Relaxed structures: BaSrHfTiO6

In BaSrHfTiO6, one Ti atom in 4 was replaced by Sb or Ta. All runs used one cell of 40 atoms, in which the atoms and the lattice relaxed.

Sb substituting for Ti in BaSrHfTiO6 (I-4), 1 in 4, spin-polarized, relaxed in PBEsol (VASP):
{"group": "I-4", "cell": {"a": 8.077, "c": 16.238}, "sites": [["Ba", "8g", 0.2457, 0.7464, 0.8772], ["Hf", "4e", 0, 0, 0.2501], ["Hf", "4f", 0, 0.5, 0.5002], ["O", "4e", 0, 0, 0.1228], ["O", "4e", 0, 0, 0.3772], ["O", "4f", 0, 0.5, 0.1285], ["O", "4f", 0, 0.5, 0.6261], ["O", "8g", 0.0102, 0.245, 0.4979], ["O", "8g", 0.0112, 0.2451, 0.999], ["O", "8g", 0.0226, 0.7451, 0.7472], ["O", "8g", 0.0277, 0.7446, 0.2463], ["Sb", "2c", 0, 0.5, 0.25], ["Sr", "8g", 0.2425, 0.7425, 0.6204], ["Ti", "2a", 0, 0, 0], ["Ti", "2b", 0, 0, 0.5], ["Ti", "2d", 0, 0.5, 0.75]]}

Ta substituting for Ti in BaSrHfTiO6 (I-4), 1 in 4, spin-polarized, relaxed in PBEsol (VASP):
{"group": "I-4", "cell": {"a": 8.083, "c": 16.227}, "sites": [["Ba", "8g", 0.2467, 0.7468, 0.8768], ["Hf", "4e", 0, 0, 0.25], ["Hf", "4f", 0, 0.5, 0.5004], ["O", "4e", 0, 0, 0.1226], ["O", "4e", 0, 0, 0.3773], ["O", "4f", 0, 0.5, 0.1278], ["O", "4f", 0, 0.5, 0.6272], ["O", "8g", 0.0104, 0.245, 0.4982], ["O", "8g", 0.0114, 0.245, 0.9986], ["O", "8g", 0.0222, 0.745, 0.747], ["O", "8g", 0.0245, 0.7446, 0.2466], ["Sr", "8g", 0.2434, 0.7436, 0.6212], ["Ta", "2c", 0, 0.5, 0.25], ["Ti", "2a", 0, 0, 0], ["Ti", "2b", 0, 0, 0.5], ["Ti", "2d", 0, 0.5, 0.75]]}
